Relaxed structures: Nb2CN

One point defect at a time was put into Nb2CN: Nb vacancy (next to 4 C and 2 N); Nb vacancy (next to 2 C and 4 N); H interstitial. The perfect cell has 32 atoms. Its lattice was held, and the atoms relaxed.

A neutral Nb vacancy (next to 4 C and 2 N) in Nb2CN (Pmm2), 32-atom cell, relaxed in PBE:
{"group": "Fmm2", "cell": {"a": 11.473, "b": 12.058, "c": 10.407}, "sites": [["C", "16e", 0.1262, 0.1228, 0.1656], ["C", "16e", 0.1298, 0.1386, 0.6764], ["N", "8d", 0.1254, 0, 0.9158], ["N", "8d", 0.1285, 0, 0.4044], ["N", "16e", 0.1214, 0.2492, 0.4155], ["Nb", "4a", 0, 0, 0.083], ["Nb", "8b", 0.25, 0.25, 0.0804], ["Nb", "8c", 0, 0.1213, 0.3319], ["Nb", "8c", 0, 0.1286, 0.8293], ["Nb", "8c", 0, 0.2487, 0.5883], ["Nb", "8d", 0.2401, 0, 0.5843], ["Nb", "16e", 0.2498, 0.1224, 0.8335]]}

A neutral Nb vacancy (next to 2 C and 4 N) in Nb2CN (Pmm2), 32-atom cell, relaxed in PBE:
{"group": "Fmm2", "cell": {"a": 11.473, "b": 12.058, "c": 10.407}, "sites": [["C", "8d", 0.1263, 0, 0.5442], ["C", "8d", 0.1278, 0, 0.0271], ["C", "16e", 0.1216, 0.2497, 0.5441], ["N", "16e", 0.1254, 0.1249, 0.7891], ["N", "16e", 0.1311, 0.1354, 0.2981], ["Nb", "4a", 0, 0, 0.7062], ["Nb", "8b", 0.25, 0.25, 0.2067], ["Nb", "8c", 0, 0.1225, 0.9567], ["Nb", "8c", 0, 0.1271, 0.4553], ["Nb", "8c", 0, 0.2478, 0.2123], ["Nb", "8d", 0.2403, 0, 0.2077], ["Nb", "16e", 0.2491, 0.1251, 0.9602]]}

A neutral H interstitial in Nb2CN (Pmm2), 32-atom cell, relaxed in PBE:
{"group": "Fmm2", "cell": {"a": 11.473, "b": 12.058, "c": 10.407}, "sites": [["C", "8d", 0.1253, 0, 0.2905], ["C", "8d", 0.1263, 0, 0.7921], ["C", "16e", 0.1252, 0.2498, 0.2914], ["H", "4a", 0, 0, 0.6241], ["N", "16e", 0.1247, 0.1251, 0.0383], ["N", "16e", 0.1265, 0.1261, 0.5376], ["Nb", "4a", 0, 0, 0.4509], ["Nb", "4a", 0, 0, 0.9543], ["Nb", "8b", 0.25, 0.25, 0.4559], ["Nb", "8c", 0, 0.1248, 0.2064], ["Nb", "8c", 0, 0.1283, 0.7098], ["Nb", "8c", 0, 0.2491, 0.4567], ["Nb", "8d", 0.2498, 0, 0.9562], ["Nb", "16e", 0.2496, 0.125, 0.2069]]}
